Relaxed structures: Sn2GeSiO8

In Sn2GeSiO8, every Sn atom was replaced by Zr, Hf or Pb. Each began in the structure of Sn2GeSiO8, and the atoms and the lattice relaxed within its symmetry.

Pb2GeSiO8 (Pm), unstable to distortion according to a learned potential, relaxed in PBEsol (VASP):
{"group": "Pm", "cell": {"a": 4.552, "b": 3.084, "c": 9.623, "beta": 90.47}, "sites": [["Ge", "1b", 0.4999, 0.5, 0.7741], ["O", "1a", 0.2493, 0, 0.1213], ["O", "1a", 0.321, 0, 0.6896], ["O", "1a", 0.7169, 0, 0.8572], ["O", "1a", 0.7206, 0, 0.3273], ["O", "1b", 0.1942, 0.5, 0.9046], ["O", "1b", 0.2242, 0.5, 0.4163], ["O", "1b", 0.7648, 0.5, 0.6226], ["O", "1b", 0.8239, 0.5, 0.0606], ["Pb", "1a", 0.9965, 0, 0.5195], ["Pb", "1b", 0.4924, 0.5, 0.2237], ["Si", "1a", 0.9963, 0, 0.9834]]}

Pb2GeSiO8 (Pm), held on the lattice of Sn2GeSiO8, relaxed in PBEsol (VASP):
{"group": "Pm", "cell": {"a": 4.503, "b": 3.015, "c": 9.169, "beta": 90.46}, "sites": [["Ge", "1b", 0.4964, 0.5, 0.7731], ["O", "1a", 0.2402, 0, 0.1269], ["O", "1a", 0.31, 0, 0.6897], ["O", "1a", 0.7142, 0, 0.8542], ["O", "1a", 0.7492, 0, 0.3199], ["O", "1b", 0.191, 0.5, 0.9062], ["O", "1b", 0.2525, 0.5, 0.4242], ["O", "1b", 0.7528, 0.5, 0.6174], ["O", "1b", 0.8158, 0.5, 0.0608], ["Pb", "1a", 0.9945, 0, 0.5176], ["Pb", "1b", 0.4906, 0.5, 0.226], ["Si", "1a", 0.9927, 0, 0.984]]}
